Relaxed structures: WMoSe2Te2

In WMoSe2Te2, one Se atom in 12 (site 1 of 4) was replaced by P or S. All runs used one cell of 36 atoms, in which the atoms and the lattice relaxed.

WMoSe2Te2 (P3m1), relaxed in rev-vdW-DF2 (VASP):
{"group": "P3m1", "cell": {"a": 3.416, "c": 27.131}, "sites": [["Mo", "1a", 0, 0, 0.1225], ["Mo", "1c", "2/3", "1/3", 0.8731], ["Se", "1a", 0, 0, 0.3131], ["Se", "1a", 0, 0, 0.4346], ["Se", "1a", 0, 0, 0.8133], ["Se", "1c", "2/3", "1/3", 0.0626], ["Te", "1a", 0, 0, 0.9422], ["Te", "1c", "2/3", "1/3", 0.1916], ["Te", "1c", "2/3", "1/3", 0.5554], ["Te", "1c", "2/3", "1/3", 0.6934], ["W", "1a", 0, 0, 0.6243], ["W", "1c", "2/3", "1/3", 0.3738]]}

P substituting for Se (site 1 of 4) in WMoSe2Te2 (P3m1), 1 in 12, spin-polarized, relaxed in rev-vdW-DF2 (VASP):
{"group": "P31m", "cell": {"a": 5.921, "c": 26.885}, "sites": [["Mo", "1a", 0, 0, 0.8791], ["Mo", "2b", "1/3", "2/3", 0.879], ["Mo", "3c", 0, 0.6715, 0.1309], ["P", "1a", 0, 0, 0.1841], ["Se", "1a", 0, 0, 0.564], ["Se", "1a", 0, 0, 0.6865], ["Se", "2b", "1/3", "2/3", 0.19], ["Se", "2b", "1/3", "2/3", 0.564], ["Se", "2b", "1/3", "2/3", 0.6865], ["Se", "3c", 0, 0.6666, 0.9395], ["Te", "1a", 0, 0, 0.0599], ["Te", "2b", "1/3", "2/3", 0.0609], ["Te", "3c", 0, 0.6662, 0.4419], ["Te", "3c", 0, 0.6667, 0.8094], ["Te", "3c", 0, 0.6682, 0.3027], ["W", "1a", 0, 0, 0.3725], ["W", "2b", "1/3", "2/3", 0.3722], ["W", "3c", 0, 0.6667, 0.6253]]}

S substituting for Se (site 1 of 4) in WMoSe2Te2 (P3m1), 1 in 12, relaxed in rev-vdW-DF2 (VASP):
{"group": "P31m", "cell": {"a": 5.907, "c": 27.082}, "sites": [["Mo", "1a", 0, 0, 0.878], ["Mo", "2b", "1/3", "2/3", 0.878], ["Mo", "3c", 0, 0.6736, 0.1281], ["S", "1a", 0, 0, 0.1824], ["Se", "1a", 0, 0, 0.5651], ["Se", "1a", 0, 0, 0.6869], ["Se", "2b", "1/3", "2/3", 0.1879], ["Se", "2b", "1/3", "2/3", 0.5651], ["Se", "2b", "1/3", "2/3", 0.6869], ["Se", "3c", 0, 0.6664, 0.938], ["Te", "1a", 0, 0, 0.0571], ["Te", "2b", "1/3", "2/3", 0.0594], ["Te", "3c", 0, 0.6664, 0.444], ["Te", "3c", 0, 0.6667, 0.8087], ["Te", "3c", 0, 0.6674, 0.3056], ["W", "1a", 0, 0, 0.3751], ["W", "2b", "1/3", "2/3", 0.3749], ["W", "3c", 0, 0.6667, 0.6261]]}
